Trigonal Ga2AlB3N6 from first principles

The starting structure is that of BN (P6_3/mmc), with 1/6 of the B replaced by Al and 1/3 of the B replaced by Ga in one ordered arrangement.

Method
We optimised the atoms and lattice with plane-wave rev-vdW-DF2 in VASP, keeping the symmetry. We then ran the hybrid HSE06 (VASP) and r2SCAN+rVV10 (VASP) on the result.

Computing times, on virtual CPUs of a shared Intel Xeon server
Method | k-points | One run
rev-vdW-DF2 (VASP) | 7×7×7 | 2.8 min on 2 CPUs
r2SCAN+rVV10 (VASP) | 7×7×7 | 5.9 min on 2 CPUs
HSE06 (VASP) | 4×4×4 | 7.2 min on 16 CPUs
One run is the wall time to compute the 12-atom cell from scratch, at fixed geometry with those k-points, plus any analysis of its bands, orbitals and charges, which differs between methods.

A machine-learned potential finds that this structure, once disturbed, distorts and gains at least 164 meV per atom.

Properties
Property | Method and value
Band gap (eV) | rev-vdW-DF2 gives 2.21, HSE06 gives 3.41, r2SCAN+rVV10 gives 2.67
Formation energy (eV/atom) | rev-vdW-DF2 gives −0.721
Volume per atom (Å³) | rev-vdW-DF2 gives 11.42
Harmonic-mean electron mass (m_e) | rev-vdW-DF2 gives 0.521
Harmonic-mean hole mass (m_e) | rev-vdW-DF2 gives 1.17

In rev-vdW-DF2 the gap is nearly direct; the valence edge is mainly N p; the conduction edge is mainly B p.

Structure
The crystal is trigonal (R3). Its primitive cell in POSCAR format:
Ga2AlB3N6
1.0
-2.4621 4.2645 0
2.4621 4.2645 0
-2.4621 -1.4215 -6.5241
B N Al Ga
3 6 1 2
Direct
0.7512 0.4975 0.7463
0.5826 0.8347 0.2521
0.0846 0.8307 0.7461
0.2953 0.1243 0.256
0.8009 0.7809 0.7443
0.8683 0.8364 0.256
0.4182 0.5452 0.7443
0.5804 0.5513 0.256
0.0366 0.1625 0.7443
0.4222 0.1557 0.7335
0.924 0.152 0.228
0.2356 0.5288 0.2932

Al has 3 N at 1.88 Å; Ga has 3 N at 1.78 Å; B has 3 N at 1.41 to 1.54 Å.